Relaxed structures from a DFT study of interstitial Pd in BN (P63/mmc)

They can include metastable forms and reference structures, such as a clean host or a free molecule. Learned potentials proposed many of the starting structures, and made any amorphous part.

A periodic cell (B48N48Pd, charge +2, net moment 2 μB), relaxed in r2SCAN+rVV10 with forces of up to 0.17 eV/Å left:
97
Lattice="3.7508 -6.4965 6.5286 -7.5016 0 6.5286 -5.001 -8.662 0" pbc="T T T"
Pd -5.001 -8.663 0.008
B -2.478 -7.212 1.75
N -2.502 -5.781 1.708
B -1.249 -5.058 1.667
B -3.745 -5.048 1.739
N -3.753 -3.612 1.693
N -1.251 -3.611 1.703
B -2.507 -2.899 1.733
B 0.001 -2.917 1.739
N -5 -5.766 1.812
N -2.512 -1.453 1.802
B -3.712 -9.412 1.932
N -6.249 -7.944 1.87
N -3.752 -7.948 1.875
B -5 -7.18 1.94
N 0 -1.447 1.874
B -1.286 -0.747 1.934
B -8.742 -7.939 4.847
B -0.015 -5.77 4.845
N 1.236 -5.043 4.754
B -6.249 -3.619 4.835
B -4.981 -1.456 4.817
B -3.76 -12.26 4.859
N -5.004 -11.548 4.931
N -2.501 -11.55 4.879
B -7.501 -10.108 4.942
B -2.5 -10.101 4.936
N -8.756 -9.382 4.882
N -1.248 -9.384 4.927
B -1.254 -7.94 4.924
N -7.5 -7.219 4.908
N 0 -7.215 4.863
B -7.501 -5.776 4.889
B -5.002 -5.775 4.947
B -2.505 -5.774 4.947
N -6.252 -5.053 4.904
N -1.254 -5.052 4.919
B -3.75 -3.612 4.93
B -1.255 -3.609 4.938
N -5.005 -2.885 4.87
N -2.505 -2.886 4.949
B -5.002 -10.105 4.968
N -6.253 -9.384 4.957
N -3.75 -9.384 4.958
B -6.25 -7.941 4.959
B -3.749 -7.939 4.973
N -5 -7.219 4.958
N -2.499 -7.218 4.951
N -3.753 -5.052 4.951
N -6.247 -12.274 8.124
B -7.498 -11.552 8.136
B -5.002 -11.548 8.144
N -5 -10.108 8.123
B -6.248 -9.387 8.128
B -3.751 -9.387 8.127
N -6.253 -7.943 8.125
N -3.754 -7.943 8.116
B -5.004 -7.22 8.102
B -2.504 -7.22 8.115
N -7.505 -5.777 8.149
N -5.003 -5.776 8.117
N -2.5 -5.777 8.117
B -6.254 -5.059 8.139
B -3.751 -5.055 8.106
B -1.252 -5.052 8.132
N -3.749 -3.612 8.143
N -3.748 -12.276 8.203
B -2.504 -11.543 8.239
N -7.498 -10.11 8.156
N -2.499 -10.109 8.171
B -8.738 -9.39 8.23
B -1.252 -9.384 8.185
N -8.753 -7.945 8.212
N -1.253 -7.941 8.166
B -7.498 -7.221 8.151
B -0.01 -7.221 8.226
N 0.002 -5.778 8.191
N -6.252 -3.611 8.195
B -4.993 -2.9 8.216
B -3.772 -13.705 8.256
N -9.989 -10.117 8.32
B -7.467 -14.414 11.139
B -3.753 -7.98 11.134
B -5.041 -5.749 11.142
N -8.754 -13.713 11.2
N -5.001 -7.214 11.199
N -2.503 -7.216 11.203
N -6.241 -13.709 11.271
B -6.246 -12.263 11.342
B -8.753 -12.243 11.336
B -5.007 -10.113 11.336
N -3.752 -9.394 11.262
B -6.275 -7.949 11.325
N -7.501 -11.549 11.372
N -5 -11.549 11.382
B -7.504 -10.102 11.408
N -6.251 -9.38 11.368

A periodic cell (B48N48Pd, charge +4), relaxed in r2SCAN+rVV10 with forces of up to 0.16 eV/Å left:
97
Lattice="3.7508 -6.4965 6.5286 -7.5016 0 6.5286 -5.001 -8.662 0" pbc="T T T"
Pd -0.007 -0.009 0.016
B -1.248 -5.061 1.639
B -2.475 -7.208 1.661
N -2.506 -5.782 1.654
B -3.744 -5.043 1.717
N -3.75 -3.609 1.691
N -1.251 -3.615 1.687
B -2.506 -2.9 1.73
B 0.001 -2.926 1.712
N -3.767 -7.95 1.764
N -6.248 -7.947 1.826
N -4.999 -5.76 1.804
N -2.512 -1.453 1.812
N 0.003 -1.448 1.834
B -3.705 -9.42 1.904
B -5.008 -7.166 1.913
B -1.292 -0.754 1.928
B -8.74 -7.939 4.839
N 1.236 -5.042 4.769
B -6.248 -3.624 4.837
B -4.974 -1.46 4.845
B -3.763 -12.259 4.862
N -5.004 -11.547 4.923
N -2.503 -11.549 4.891
B -7.501 -10.107 4.926
B -5.003 -10.105 4.942
B -2.502 -10.099 4.934
N -8.755 -9.382 4.884
N -6.252 -9.384 4.915
N -3.751 -9.382 4.924
N -1.249 -9.382 4.949
B -6.253 -7.941 4.927
N -7.502 -7.218 4.885
N -5.001 -7.22 4.918
N 0.003 -7.213 4.925
B -7.504 -5.775 4.878
B -4.999 -5.776 4.925
B -2.504 -5.774 4.949
B -0.015 -5.768 4.876
N -6.252 -5.056 4.891
N -3.752 -5.054 4.945
N -1.254 -5.05 4.929
B -3.749 -3.614 4.929
B -1.253 -3.608 4.936
N -5.006 -2.887 4.88
N -2.506 -2.885 4.942
B -3.75 -7.939 4.951
B -1.256 -7.938 4.95
N -2.5 -7.217 4.951
N -6.248 -12.275 8.122
B -7.5 -11.551 8.131
B -5.005 -11.547 8.138
N -7.498 -10.108 8.139
N -5.001 -10.107 8.121
B -6.247 -9.385 8.117
B -3.754 -9.383 8.139
N -6.253 -7.942 8.115
N -3.752 -7.94 8.146
B -7.498 -7.222 8.122
B -5.003 -7.22 8.115
B -2.501 -7.219 8.141
N -7.503 -5.778 8.127
N -5.001 -5.777 8.14
N -2.497 -5.777 8.149
B -6.25 -5.061 8.138
B -3.748 -5.058 8.123
B -1.249 -5.053 8.141
N -3.747 -3.615 8.145
B -3.778 -13.699 8.229
N -3.747 -12.272 8.191
B -2.504 -11.537 8.238
N -2.502 -10.105 8.183
B -8.738 -9.392 8.198
B -1.251 -9.385 8.199
N -8.756 -7.947 8.151
N -1.251 -7.942 8.188
B -0.013 -7.222 8.236
N 0.005 -5.779 8.185
N -6.248 -3.611 8.186
B -4.988 -2.902 8.212
N -9.989 -10.119 8.309
B -7.46 -14.41 11.155
B -3.749 -7.994 11.169
B -5.047 -5.74 11.178
N -8.754 -13.715 11.252
N -6.241 -13.708 11.269
N -3.752 -9.4 11.275
N -4.988 -7.209 11.318
N -2.507 -7.217 11.256
B -6.247 -12.261 11.352
B -8.754 -12.236 11.369
N -7.502 -11.547 11.396
N -5.004 -11.55 11.39
B -7.505 -10.1 11.441
B -5.008 -10.116 11.367
N -6.248 -9.379 11.43
B -6.279 -7.953 11.425

A periodic cell (B48N48Pd), relaxed in r2SCAN+rVV10:
97
Lattice="3.7508 -6.4965 6.5286 -7.5016 0 6.5286 -5.001 -8.662 0" pbc="T T T"
B -2.49 -7.212 1.747
N -4.994 -5.77 1.741
N -2.491 -5.769 1.705
B -3.742 -5.05 1.708
B -1.242 -5.045 1.682
N -3.746 -3.608 1.701
N -1.242 -3.602 1.768
B -2.5 -2.89 1.813
B 0.012 -2.889 1.805
B -3.731 -9.379 1.877
N -3.735 -7.93 1.891
B -4.989 -7.204 1.884
N -6.249 -7.926 2
N -2.519 -1.457 1.966
N 0.015 -1.448 1.997
B -1.267 -0.734 2.018
N 1.243 -5.039 4.716
B -3.748 -12.267 4.833
N -2.493 -11.546 4.831
N 0.004 -7.212 4.786
B 0.001 -5.765 4.802
B -6.245 -3.608 4.828
N -4.996 -2.88 4.846
B -4.992 -1.435 4.777
N -4.995 -11.545 4.938
B -2.493 -10.105 4.906
N -8.745 -9.379 4.893
N -1.244 -9.377 4.883
B -8.747 -7.936 4.881
B -1.244 -7.933 4.88
N -7.498 -7.215 4.949
N -2.495 -7.213 4.938
B -7.499 -5.771 4.909
B -4.998 -5.771 4.949
B -2.496 -5.77 4.932
N -6.248 -5.051 4.909
N -3.747 -5.049 4.941
N -1.247 -5.046 4.9
B -3.75 -3.605 4.921
B -1.247 -3.604 4.938
B -7.498 -10.103 4.958
B -4.996 -10.103 4.978
N -6.247 -9.379 4.996
N -3.743 -9.382 4.969
B -6.247 -7.935 4.984
B -3.744 -7.938 4.97
N -4.995 -7.214 4.981
N -2.499 -2.884 4.957
Pd 3.077 -6.852 6.509
N -6.243 -12.268 8.121
B -7.493 -11.542 8.108
B -4.994 -11.544 8.141
N -7.496 -10.098 8.12
N -4.993 -10.1 8.1
N -2.493 -10.105 8.135
B -6.244 -9.377 8.096
B -3.741 -9.379 8.095
N -6.244 -7.933 8.081
N -3.742 -7.935 8.06
B -7.494 -7.211 8.129
B -4.992 -7.211 8.061
B -2.49 -7.215 8.095
N -7.495 -5.766 8.139
N -4.992 -5.766 8.062
N -2.49 -5.771 8.082
B -1.24 -5.05 8.146
B -6.243 -5.046 8.122
B -3.74 -5.045 8.076
N -3.744 -3.6 8.098
N -3.745 -12.269 8.215
B -2.494 -11.546 8.206
N -9.994 -10.098 8.247
B -8.743 -9.375 8.182
B -1.243 -9.381 8.173
N -8.744 -7.932 8.192
N -1.24 -7.938 8.161
N -6.244 -3.602 8.191
B -4.992 -2.879 8.175
B -3.75 -13.707 8.33
B 0.002 -7.22 8.306
N 0.007 -5.774 8.264
N -5.007 -7.221 10.973
N -8.733 -13.693 11.088
B -3.738 -7.945 11.149
N -2.474 -7.212 11.111
B -5 -5.757 11.148
B -7.484 -14.425 11.156
B -6.256 -7.941 11.212
N -6.242 -13.708 11.312
B -8.742 -12.263 11.262
B -6.245 -12.265 11.347
N -7.493 -11.542 11.333
B -4.993 -10.103 11.314
N -6.246 -9.381 11.302
N -3.741 -9.392 11.255
N -4.996 -11.544 11.387
B -7.496 -10.1 11.36

A periodic cell (B48N48Pd, charge -2), relaxed in r2SCAN+rVV10:
97
Lattice="3.7508 -6.4965 6.5286 -7.5016 0 6.5286 -5.001 -8.662 0" pbc="T T T"
B -2.488 -7.213 1.669
N -4.987 -5.769 1.709
N -2.486 -5.767 1.671
B -3.733 -5.047 1.68
B -1.228 -5.046 1.691
N -3.732 -3.604 1.695
B -3.734 -9.378 1.803
N -3.739 -7.932 1.784
B -4.987 -7.206 1.833
N -1.236 -3.6 1.785
B -2.488 -2.884 1.819
B 0.021 -2.882 1.801
N -6.239 -7.914 2.005
N -2.497 -1.444 1.986
N 0.026 -1.443 1.986
B -1.236 -0.712 2.025
N 0.01 -7.197 4.667
B 0.003 -5.763 4.723
N 1.248 -5.05 4.674
B -3.734 -12.291 4.82
N -2.486 -11.547 4.836
N -1.23 -9.374 4.825
B -1.214 -7.921 4.806
B -6.265 -3.584 4.808
B -5.017 -1.42 4.818
N -4.988 -11.548 4.935
B -2.475 -10.104 4.89
N -8.746 -9.372 4.929
B -8.741 -7.929 4.917
N -2.484 -7.208 4.908
B -7.491 -5.767 4.91
B -2.493 -5.763 4.912
N -6.245 -5.04 4.906
N -3.746 -5.04 4.943
N -1.252 -5.037 4.86
B -3.755 -3.593 4.931
B -1.243 -3.6 4.927
N -4.999 -2.872 4.861
B -7.498 -10.095 4.982
B -4.984 -10.105 4.991
N -6.239 -9.379 5.021
N -3.733 -9.379 4.971
B -6.234 -7.931 5.021
B -3.731 -7.932 4.98
N -7.485 -7.212 4.978
N -4.985 -7.208 4.999
B -4.997 -5.762 4.968
N -2.497 -2.876 4.963
Pd 2.514 -7.212 6.347
N -6.239 -12.264 8.132
B -7.493 -11.539 8.088
N -7.495 -10.098 8.072
N -4.987 -10.098 8.147
N -2.479 -10.102 8.122
B -8.742 -9.375 8.117
B -6.242 -9.358 8.146
N -8.748 -7.933 8.121
N -3.741 -3.596 8.081
B -4.99 -2.878 8.142
N -3.736 -12.264 8.224
B -4.99 -11.534 8.16
B -2.486 -11.538 8.191
N -9.996 -10.094 8.176
B -3.733 -9.357 8.166
B -1.234 -9.376 8.172
N -6.255 -7.94 8.216
N -3.721 -7.94 8.224
N -1.225 -7.935 8.178
B -7.478 -7.22 8.171
B -2.497 -7.221 8.185
N -7.49 -5.766 8.19
N -4.99 -5.75 8.219
N -2.488 -5.767 8.167
B -3.756 -5.05 8.155
B -6.223 -5.049 8.189
B -1.243 -5.049 8.19
N -6.242 -3.592 8.174
B 0.01 -7.214 8.328
N 0.014 -5.767 8.303
B -3.741 -13.7 8.352
B -4.99 -7.211 8.688
N -4.99 -7.207 10.304
B -7.484 -14.425 11.228
N -8.727 -13.712 11.174
B -4.989 -10.103 11.223
N -6.228 -9.383 11.172
N -3.749 -9.382 11.185
B -6.139 -7.874 11.176
B -3.84 -7.874 11.181
N -2.488 -7.197 11.192
B -4.989 -5.881 11.183
B -8.737 -12.287 11.287
B -6.236 -12.264 11.343
N -4.985 -11.551 11.348
N -7.485 -11.544 11.316
B -7.467 -10.089 11.283
N -6.228 -13.703 11.355

A periodic cell (B48N48Pd, charge -1, net moment 1 μB), relaxed in r2SCAN+rVV10 with forces of up to 0.28 eV/Å left:
97
Lattice="3.7508 -6.4965 6.5286 -7.5016 0 6.5286 -5.001 -8.662 0" pbc="T T T"
B -2.495 -7.211 1.704
N -2.489 -5.765 1.694
B -3.74 -5.044 1.72
B -1.237 -5.04 1.69
N -3.738 -3.602 1.74
N -3.74 -7.931 1.84
N -4.989 -5.764 1.758
N -1.237 -3.602 1.817
B -3.733 -9.382 1.878
B -4.994 -7.203 1.901
B -2.494 -2.879 1.878
B 0.022 -2.88 1.861
B -1.235 -0.714 1.937
N -6.24 -7.901 2.08
N -2.516 -1.452 2.054
N 0.044 -1.455 2.062
N -0.002 -7.205 4.657
B 0.005 -5.764 4.726
N 1.249 -5.037 4.678
B -3.739 -12.271 4.836
N -1.236 -9.377 4.836
B -1.233 -7.929 4.808
B -6.247 -3.597 4.81
B -4.997 -1.428 4.837
N -2.487 -11.541 4.853
B -2.486 -10.098 4.902
B -8.741 -7.93 4.932
N -2.487 -7.209 4.909
B -7.49 -5.767 4.906
B -2.488 -5.765 4.912
N -6.241 -5.043 4.901
N -3.74 -5.043 4.945
N -1.241 -5.042 4.87
B -3.745 -3.598 4.94
B -1.24 -3.601 4.943
N -4.991 -2.876 4.873
N -4.988 -11.545 4.954
B -7.494 -10.096 4.985
B -4.99 -10.101 4.985
N -8.744 -9.373 4.953
N -6.241 -9.376 5.018
N -3.738 -9.376 4.976
B -6.238 -7.932 4.994
B -3.736 -7.932 4.969
N -7.49 -7.209 4.978
N -4.986 -7.208 4.99
B -4.992 -5.764 4.953
N -2.491 -2.879 4.984
Pd 2.511 -7.218 6.365
N -6.246 -7.931 8.043
N -3.733 -7.934 8.043
N -4.988 -5.759 8.046
N -6.234 -12.265 8.146
B -7.486 -11.543 8.112
N -7.492 -10.099 8.096
N -4.989 -10.096 8.086
N -2.485 -10.099 8.132
B -6.242 -9.372 8.072
B -3.735 -9.375 8.086
N -8.746 -7.932 8.143
B -7.494 -7.209 8.096
B -4.989 -7.208 8.068
B -2.485 -7.214 8.113
N -7.49 -5.763 8.126
N -2.482 -5.768 8.11
B -6.237 -5.04 8.12
B -3.735 -5.045 8.084
N -3.737 -3.599 8.106
B -4.985 -11.538 8.156
B -2.488 -11.54 8.222
N -9.988 -10.097 8.242
B -8.741 -9.376 8.153
B -1.235 -9.376 8.199
N -1.236 -7.934 8.205
B -1.23 -5.05 8.19
N -6.237 -3.599 8.21
B -4.987 -2.878 8.183
N -3.74 -12.261 8.252
N 0.015 -5.767 8.334
B -3.732 -13.7 8.406
B 0.009 -7.218 8.382
N -4.99 -7.208 10.69
B -6.224 -7.922 11.128
B -3.756 -7.921 11.144
B -7.484 -14.424 11.245
N -8.728 -13.699 11.183
B -4.989 -10.103 11.223
N -6.24 -9.389 11.165
N -3.737 -9.389 11.18
N -2.476 -7.202 11.203
B -4.99 -5.786 11.153
B -8.739 -12.269 11.308
N -7.488 -11.542 11.338
B -7.482 -10.097 11.296
N -6.236 -13.704 11.377
B -6.238 -12.262 11.361
N -4.986 -11.544 11.355

A periodic cell (B48N48Pd, charge +1, net moment 1 μB), relaxed in r2SCAN+rVV10 with forces of up to 0.15 eV/Å left:
97
Lattice="3.7508 -6.4965 6.5286 -7.5016 0 6.5286 -5.001 -8.662 0" pbc="T T T"
B -1.238 -5.052 1.65
B -2.483 -7.215 1.705
N -2.488 -5.773 1.679
B -3.735 -5.051 1.713
N -3.737 -3.609 1.713
N -1.236 -3.606 1.737
B -3.724 -9.385 1.835
N -3.732 -7.938 1.837
N -4.989 -5.773 1.771
B -2.49 -2.897 1.804
B 0.019 -2.896 1.766
B -4.965 -7.201 1.903
N 0.023 -1.454 1.948
N -6.24 -7.936 2.027
N -2.496 -1.454 1.962
B -1.237 -0.755 2.089
N 1.251 -5.041 4.575
N 0.006 -7.217 4.694
B -0.004 -5.77 4.693
B -3.744 -12.261 4.758
N -2.489 -11.55 4.79
B -1.244 -7.941 4.828
N -1.238 -5.053 4.844
N -4.987 -11.551 4.901
B -2.488 -10.105 4.88
N -8.741 -9.384 4.937
N -3.736 -9.386 4.95
N -1.237 -9.383 4.854
B -8.742 -7.94 4.925
N -2.487 -7.218 4.904
B -7.49 -5.774 4.933
B -2.491 -5.775 4.903
N -6.24 -5.051 4.932
N -3.739 -5.053 4.943
B -6.236 -3.611 4.872
B -3.74 -3.61 4.94
B -1.239 -3.608 4.907
N -4.99 -2.885 4.896
B -4.986 -1.444 4.855
B -7.491 -10.107 4.978
B -4.987 -10.107 4.964
N -6.238 -9.385 4.992
B -6.24 -7.939 4.996
B -3.737 -7.941 4.955
N -7.492 -7.218 4.966
N -4.988 -7.219 4.978
B -4.989 -5.774 4.957
N -2.488 -2.889 4.961
Pd 2.521 -6.495 6.527
B -7.488 -11.546 8.11
N -7.491 -10.103 8.111
N -4.988 -10.104 8.12
B -6.24 -9.382 8.097
B -3.738 -9.383 8.12
N -6.239 -7.938 8.078
N -3.736 -7.939 8.086
B -7.49 -7.215 8.102
B -4.988 -7.216 8.056
B -2.486 -7.217 8.126
N -7.491 -5.77 8.107
N -4.988 -5.771 8.059
N -2.485 -5.774 8.111
B -6.24 -5.05 8.088
B -3.735 -5.049 8.071
N -6.239 -3.606 8.15
N -3.739 -3.606 8.088
B -4.987 -2.885 8.144
N -6.238 -12.271 8.151
B -4.992 -11.545 8.177
N -9.991 -10.103 8.211
N -2.487 -10.106 8.172
B -8.738 -9.38 8.154
B -1.237 -9.385 8.207
N -8.74 -7.937 8.157
N -1.235 -7.939 8.21
B -1.24 -5.05 8.191
N -3.74 -12.269 8.276
B -2.488 -11.544 8.251
N 0.008 -5.775 8.34
B -3.761 -13.696 8.416
B 0.002 -7.222 8.358
N -4.99 -7.22 11.024
B -4.991 -5.739 10.964
N -8.731 -13.703 11.091
B -7.478 -14.433 11.22
B -6.264 -7.956 11.156
B -3.717 -7.956 11.162
N -2.484 -7.218 11.234
B -8.737 -12.26 11.252
N -7.49 -11.548 11.347
B -7.493 -10.106 11.348
B -4.989 -10.108 11.332
N -6.24 -9.383 11.288
N -3.738 -9.383 11.302
N -6.242 -13.715 11.37
B -6.239 -12.269 11.377
N -4.99 -11.546 11.412

A periodic cell (B48N48Pd, charge +3, net moment 1 μB), relaxed in r2SCAN+rVV10 with forces of up to 0.13 eV/Å left:
97
Lattice="3.7508 -6.4965 6.5286 -7.5016 0 6.5286 -5.001 -8.662 0" pbc="T T T"
Pd -5.001 -8.663 0.008
N -2.501 -5.778 1.721
B -1.249 -5.059 1.657
B -3.745 -5.047 1.748
N -3.752 -3.612 1.696
N -1.252 -3.609 1.665
B -2.509 -2.898 1.717
B 0 -2.92 1.673
N -6.243 -7.947 1.808
B -2.472 -7.207 1.774
N -5 -5.767 1.819
N -2.515 -1.453 1.791
N 0.002 -1.436 1.786
B -3.703 -9.405 1.925
N -3.744 -7.943 1.908
B -4.992 -7.177 1.941
B -1.294 -0.749 1.898
N -0.001 -7.215 4.849
B -0.017 -5.77 4.836
N 1.236 -5.043 4.752
B -6.249 -3.619 4.839
B -3.761 -12.261 4.87
N -2.501 -11.551 4.916
N -5.002 -11.546 4.926
B -7.5 -10.107 4.941
B -2.5 -10.101 4.947
N -8.756 -9.38 4.902
N -6.251 -9.383 4.938
N -3.749 -9.383 4.946
N -1.248 -9.384 4.936
B -8.739 -7.938 4.853
B -6.249 -7.94 4.944
B -1.255 -7.939 4.924
N -7.498 -7.218 4.897
N -4.999 -7.217 4.94
B -7.5 -5.775 4.88
B -4.998 -5.773 4.94
B -2.504 -5.773 4.949
N -6.251 -5.052 4.895
N -1.254 -5.049 4.917
B -3.748 -3.611 4.938
B -1.253 -3.607 4.935
N -5.005 -2.884 4.892
B -4.977 -1.457 4.859
B -5.001 -10.104 4.957
B -3.748 -7.939 4.965
N -2.499 -7.217 4.956
N -3.751 -5.05 4.952
N -2.504 -2.884 4.951
N -6.249 -12.277 8.123
B -7.499 -11.553 8.139
B -5.005 -11.55 8.136
N -5.001 -10.111 8.121
B -6.248 -9.388 8.125
B -3.755 -9.388 8.134
N -6.255 -7.943 8.119
N -3.754 -7.943 8.134
B -5.005 -7.223 8.109
B -2.504 -7.22 8.13
N -7.504 -5.777 8.139
N -5.004 -5.778 8.128
N -2.502 -5.777 8.136
B -6.253 -5.06 8.128
B -3.752 -5.057 8.117
B -1.253 -5.054 8.132
N -3.75 -3.614 8.149
B -3.776 -13.703 8.215
N -3.747 -12.276 8.182
B -2.503 -11.541 8.236
N -7.498 -10.111 8.157
N -2.502 -10.108 8.18
B -8.737 -9.391 8.239
B -1.253 -9.386 8.195
N -8.752 -7.946 8.226
N -1.255 -7.943 8.177
B -7.498 -7.222 8.151
B -0.015 -7.223 8.221
N 0.003 -5.781 8.172
N -6.252 -3.609 8.16
B -4.992 -2.9 8.205
N -9.989 -10.118 8.323
B -3.761 -7.984 11.133
B -5.05 -5.755 11.15
B -7.459 -14.411 11.176
N -5.008 -7.217 11.166
N -8.755 -13.725 11.288
N -6.239 -13.707 11.283
B -5.008 -10.113 11.326
N -3.752 -9.394 11.255
B -6.28 -7.953 11.301
N -2.511 -7.214 11.265
B -6.243 -12.262 11.358
B -8.754 -12.241 11.402
N -7.501 -11.552 11.41
N -5 -11.548 11.379
B -7.504 -10.102 11.418
N -6.252 -9.383 11.354

A periodic cell (B48N48Pd, charge +1, net moment 1 μB), relaxed in r2SCAN+rVV10 with forces of up to 0.14 eV/Å left:
97
Lattice="3.7508 -6.4965 6.5286 -7.5016 0 6.5286 -5.001 -8.662 0" pbc="T T T"
Pd -5 -8.661 0.008
B -1.247 -5.057 1.693
N -3.751 -3.614 1.692
N -1.251 -3.609 1.71
B -2.506 -2.895 1.728
B 0.001 -2.903 1.746
N -4.999 -5.772 1.824
N -2.497 -5.774 1.773
B -3.746 -5.053 1.766
N -2.511 -1.451 1.786
N -6.247 -7.941 1.88
B -2.48 -7.212 1.871
N 0.003 -1.444 1.893
B -1.277 -0.74 1.913
B -3.719 -9.382 1.971
B -4.981 -7.197 1.976
N -3.725 -7.929 2.079
N 1.244 -5.051 4.744
N -0.004 -7.218 4.811
B -0.007 -5.775 4.824
B -6.252 -3.609 4.84
B -4.988 -1.45 4.815
B -3.752 -12.27 4.86
N -2.499 -11.551 4.88
N -4.997 -11.549 4.938
B -7.499 -10.104 4.947
B -2.5 -10.103 4.944
N -8.754 -9.38 4.885
N -1.25 -9.384 4.918
B -8.745 -7.936 4.862
B -1.253 -7.939 4.916
N -7.5 -7.214 4.93
B -7.501 -5.77 4.904
N -1.248 -5.05 4.922
N -6.253 -5.047 4.921
B -3.748 -3.608 4.933
B -1.249 -3.608 4.941
N -5.002 -2.883 4.87
N -2.499 -2.884 4.95
B -5 -10.105 4.983
N -6.25 -9.38 4.977
N -3.749 -9.383 4.99
B -6.249 -7.935 4.982
B -3.747 -7.937 5.002
N -4.999 -7.213 4.996
N -2.498 -7.213 4.986
B -5.001 -5.769 4.969
B -2.499 -5.77 4.963
N -3.75 -5.048 4.965
N -6.254 -12.277 8.124
B -7.504 -11.553 8.133
B -5.005 -11.553 8.141
N -5.002 -10.112 8.11
B -6.254 -9.391 8.111
B -3.752 -9.392 8.106
N -6.255 -7.947 8.088
N -3.754 -7.947 8.079
N -1.253 -7.946 8.145
B -5.005 -7.224 8.073
B -2.504 -7.225 8.093
N -5.004 -5.778 8.084
N -2.503 -5.781 8.098
B -6.253 -5.057 8.13
B -3.754 -5.055 8.091
B -1.254 -5.056 8.127
N -3.755 -3.611 8.135
N -3.751 -12.278 8.204
B -2.501 -11.552 8.234
N -7.505 -10.11 8.151
N -2.5 -10.114 8.154
B -1.252 -9.39 8.171
B -7.5 -7.222 8.158
B -0.008 -7.224 8.213
N -7.502 -5.777 8.156
N 0.001 -5.78 8.189
N -6.254 -3.609 8.194
B -5 -2.89 8.213
B -3.765 -13.711 8.259
N -9.997 -10.11 8.331
B -8.746 -9.386 8.25
N -8.748 -7.943 8.263
N -5.027 -7.232 10.996
B -3.772 -7.964 11.099
B -5.034 -5.778 11.103
B -7.476 -14.42 11.161
N -8.756 -13.717 11.181
B -6.273 -7.949 11.204
N -2.506 -7.219 11.194
N -6.242 -13.709 11.288
B -8.754 -12.257 11.328
B -6.247 -12.266 11.346
B -5.006 -10.108 11.309
N -6.256 -9.387 11.301
N -3.753 -9.389 11.251
N -7.502 -11.552 11.364
N -5.002 -11.546 11.382
B -7.506 -10.104 11.382

A periodic cell (B48N48Pd, charge +1, net moment 1 μB), relaxed in r2SCAN+rVV10 with forces of up to 0.14 eV/Å left:
97
Lattice="3.7508 -6.4965 6.5286 -7.5016 0 6.5286 -5.001 -8.662 0" pbc="T T T"
B -2.497 -7.227 1.618
N -2.503 -5.781 1.61
B -1.253 -5.062 1.584
N -1.254 -3.613 1.634
B -3.744 -9.39 1.702
N -3.745 -7.947 1.713
B -3.75 -5.061 1.68
N -3.75 -3.612 1.71
B -2.5 -2.908 1.728
B -0.001 -2.892 1.66
B -4.98 -7.218 1.838
N -4.998 -5.78 1.757
N 0.002 -1.449 1.767
N -2.502 -1.443 1.878
B -1.219 -0.719 1.927
N -6.225 -7.936 2.031
N -0.027 -7.242 4.479
B -0.049 -5.782 4.567
B -1.283 -7.96 4.679
N -1.278 -5.056 4.696
N 1.23 -5.072 4.696
B -3.769 -12.27 4.833
N -1.269 -9.394 4.788
N -2.518 -7.229 4.795
B -2.525 -5.784 4.792
B -1.27 -3.616 4.845
N -5.015 -11.563 4.891
N -2.519 -11.565 4.876
B -5.014 -10.114 4.95
B -2.518 -10.117 4.873
N -3.763 -9.394 4.924
B -3.769 -7.949 4.909
N -3.765 -5.063 4.908
B -6.263 -3.617 4.94
B -3.765 -3.62 4.938
N -2.514 -2.897 4.935
B -7.512 -10.115 4.991
N -8.766 -9.395 4.996
N -6.262 -9.393 4.99
B -8.766 -7.95 4.998
B -6.265 -7.947 4.998
N -7.517 -7.225 5
N -5.014 -7.225 4.975
B -7.516 -5.781 4.974
B -5.016 -5.782 4.956
N -6.266 -5.059 4.967
N -5.013 -2.895 4.962
B -5.017 -1.453 4.967
Pd 1.012 -6.529 6.555
N -7.502 -10.116 8.121
B -8.754 -9.396 8.116
B -6.25 -9.397 8.118
N -8.752 -7.952 8.093
N -6.254 -7.952 8.087
B -7.504 -7.228 8.076
B -5.002 -7.232 8.112
N -7.503 -5.781 8.08
N -5.002 -5.787 8.112
B -6.251 -5.06 8.091
N -6.258 -3.616 8.129
N -3.753 -3.619 8.146
B -5.004 -2.897 8.137
N -6.253 -12.28 8.249
B -7.505 -11.557 8.167
N -10.005 -10.116 8.151
N -5 -10.12 8.17
N -2.501 -10.115 8.239
B -3.752 -9.395 8.194
N -3.751 -7.95 8.174
B -3.755 -5.06 8.162
B -5.001 -11.557 8.262
B -2.496 -11.554 8.294
B -1.256 -9.396 8.294
B -2.51 -7.229 8.284
N -2.504 -5.785 8.259
N -3.747 -12.277 8.361
N -1.264 -7.955 8.404
B -1.27 -5.049 8.351
B -3.734 -13.702 8.517
B -0.033 -7.235 8.513
N -0.007 -5.77 8.534
B -6.265 -7.975 11.096
N -5.006 -7.234 11.153
B -4.99 -5.784 11.201
N -8.764 -13.725 11.347
B -7.521 -10.118 11.322
N -6.267 -9.401 11.25
B -3.753 -7.959 11.334
B -7.51 -14.445 11.428
B -8.765 -12.279 11.391
N -7.519 -11.557 11.412
B -5.015 -10.119 11.369
N -3.766 -9.395 11.399
N -2.518 -7.226 11.439
N -6.265 -13.722 11.491
B -6.268 -12.278 11.456
N -5.017 -11.557 11.459
